Relaxed structures: BaCaTi2O6

In BaCaTi2O6, every Ti atom was replaced by Zr, Sn or Hf. Each began in the structure of BaCaTi2O6, and the atoms and the lattice relaxed within its symmetry.

BaCaTi2O6 (Fm-3m), unstable to distortion according to a learned potential, relaxed in PBE (ABINIT):
{"group": "Fm-3m", "cell": {"a": 7.907}, "sites": [["Ba", "4b", 0, 0, 0.5], ["Ca", "4a", 0, 0, 0], ["O", "24d", 0, 0.25, 0.25], ["Ti", "8c", 0.25, 0.25, 0.25]]}

BaCaHf2O6 (Fm-3m), held on the lattice of BaCaTi2O6, relaxed in PBE (ABINIT):
{"group": "Fm-3m", "cell": {"a": 7.907}, "sites": [["Ba", "4b", 0, 0, 0.5], ["Ca", "4a", 0, 0, 0], ["Hf", "8c", 0.25, 0.25, 0.25], ["O", "24d", 0, 0.25, 0.25]]}
